Relaxed structures: AlTaO4

In AlTaO4, every Al atom was replaced by Ga or In. Each began in the structure of AlTaO4, and the atoms and the lattice relaxed within its symmetry.

InTaO4 (I41/amd), unstable to distortion according to a learned potential, relaxed in PBEsol:
{"group": "I4_1/amd", "origin": 2, "cell": {"a": 6.462, "c": 7.001}, "sites": [["In", "4b", 0, 0.25, 0.375], ["O", "16h", 0, 0.0606, 0.1486], ["Ta", "4a", 0, 0.25, 0.875]]}

GaTaO4 (I41/amd), held on the lattice of AlTaO4, relaxed in PBEsol:
{"group": "I4_1/amd", "origin": 2, "cell": {"a": 6.398, "c": 6.199}, "sites": [["Ga", "4b", 0, 0.25, 0.375], ["O", "16h", 0, 0.0606, 0.1656], ["Ta", "4a", 0, 0.25, 0.875]]}
